Crystal record: Ag4Ga5Al (P4/mmm)

This crystal was modelled from Ag4Zn5Al (P4/mmm) by replacing Zn by Ga.

r2SCAN: meta-GGA DFT (VASP), gave the structure
PBEsol: plane-wave DFT (VASP), relaxed for itself
MACE-MPA-0: machine-learned potential, relaxed for itself

Computing times, on virtual CPUs of a shared AMD EPYC server
Method | k-points | One run
r2SCAN (VASP) | 10×10×2 | 3.4 min on 6 CPUs
PBEsol (VASP) | 10×10×2 | 4 min on 1 CPU
MS-B86bl (VASP) | 10×10×2 | 5 min on 4 CPUs
MACE-MPA-0 | n/a | under 1 s on 1 CPU
One run is the wall time to compute the 10-atom cell from scratch, at fixed geometry with those k-points, plus any analysis of its bands, orbitals and charges, which differs between methods.

A machine-learned potential finds that this structure, once disturbed, distorts and gains at least 7 meV per atom. In a related crystal, the density of states at E_F still moved on a denser k-mesh. The density of states is a broadened average over interpolated bands, and can be 20% or more from the value at the Fermi level itself.

data_Ag4Ga5Al
_symmetry_space_group_name_H-M 'P4/mmm'
_symmetry_Int_Tables_number 123
_cell_length_a 2.855
_cell_length_b 2.855
_cell_length_c 20.792
_cell_angle_alpha 90
_cell_angle_beta 90
_cell_angle_gamma 90
loop_
_atom_site_label
_atom_site_fract_x
_atom_site_fract_y
_atom_site_fract_z
Al1 0 0 0.5
Ga1 0.5 0.5 0
Ga2 0.5 0.5 0.202
Ga3 0.5 0.5 0.4027
Ag1 0 0 0.1011
Ag2 0 0 0.3035

Formation energy (eV/atom): r2SCAN gives 0.069, PBEsol gives −0.001, MACE-MPA-0 gives 0.012
Volume per atom (Å³): r2SCAN gives 16.94, PBEsol gives 16.62, MACE-MPA-0 gives 17.67
Density of states at E_F (states/eV per atom): r2SCAN gives 0.28, PBEsol gives 0.29

It has no band gap in r2SCAN.

At 0 K, MACE-MPA-0 finds a vibration that is very soft or unstable. In r2SCAN it is unstable against its elements.